Relaxed structures: MgZnPbSnS4

In MgZnPbSnS4, every S atom was replaced by Se or Te. Each began in the structure of MgZnPbSnS4, and the atoms and the lattice relaxed within its symmetry.

MgZnPbSnSe4 (P2/m), relaxed in PBEsol:
{"group": "P2/m", "cell": {"a": 6.98, "b": 4.012, "c": 7.046, "beta": 109.26}, "sites": [["Mg", "1e", 0.5, 0.5, 0], ["Pb", "1g", 0.5, 0, 0.5], ["Se", "2m", 0.2536, 0, 0.7823], ["Se", "2n", 0.229, 0.5, 0.2111], ["Sn", "1f", 0, 0.5, 0.5], ["Zn", "1a", 0, 0, 0]]}

MgZnPbSnSe4 (P2/m), held on the lattice of MgZnPbSnS4, relaxed in r2SCAN:
{"group": "P2/m", "cell": {"a": 6.724, "b": 3.87, "c": 6.888, "beta": 109.1}, "sites": [["Mg", "1e", 0.5, 0.5, 0], ["Pb", "1g", 0.5, 0, 0.5], ["Se", "2m", 0.2554, 0, 0.7837], ["Se", "2n", 0.2302, 0.5, 0.2107], ["Sn", "1f", 0, 0.5, 0.5], ["Zn", "1a", 0, 0, 0]]}

MgZnPbSnSe4 (P2/m), held on the lattice of MgZnPbSnS4, relaxed in PBEsol:
{"group": "P2/m", "cell": {"a": 6.681, "b": 3.838, "c": 6.798, "beta": 109.16}, "sites": [["Mg", "1e", 0.5, 0.5, 0], ["Pb", "1g", 0.5, 0, 0.5], ["Se", "2m", 0.2542, 0, 0.7837], ["Se", "2n", 0.229, 0.5, 0.2102], ["Sn", "1f", 0, 0.5, 0.5], ["Zn", "1a", 0, 0, 0]]}
